Ba2AlVS6 (P4/mmm)

Ba2AlVS6 was derived from Ba2AlVO6 (P4/mmm; itself made from BaSnO3 by substitution) by replacing O by S.

Structure relaxed by PBE in the program VASP.

Computing times, on virtual CPUs of a shared server
Method | k-points | One run
PBE (VASP) | 6×6×3 | 4 min on 2 CPUs
One run is the wall time to compute the 10-atom cell from scratch, at fixed geometry with those k-points, plus any analysis of its bands, orbitals and charges, which differs between methods.

A machine-learned potential finds that this structure, once disturbed, distorts and gains at least 71 meV per atom. The density of states is a broadened average over interpolated bands, and can be 20% or more from the value at the Fermi level itself. The formation energy's elemental references include the S8 molecule. The spins were started parallel, and another order may lie lower.

data_Ba2AlVS6
_symmetry_space_group_name_H-M 'P4/mmm'
_symmetry_Int_Tables_number 123
_cell_length_a 4.767
_cell_length_b 4.767
_cell_length_c 9.621
_cell_angle_alpha 90
_cell_angle_beta 90
_cell_angle_gamma 90
loop_
_atom_site_label
_atom_site_fract_x
_atom_site_fract_y
_atom_site_fract_z
S1 0 0.5 0
S2 0 0 0.2564
S3 0 0.5 0.5
Al1 0 0 0
V1 0 0 0.5
Ba1 0.5 0.5 0.2438

Property | PBE
Formation energy (eV/atom) | −1.234
Spin moment per atom (μB) | 0.03
Volume per atom (Å³) | 21.86
Density of states at E_F (states/eV per atom) | 0.52

It has no band gap in PBE, and the states at the Fermi level are mainly S p and V d.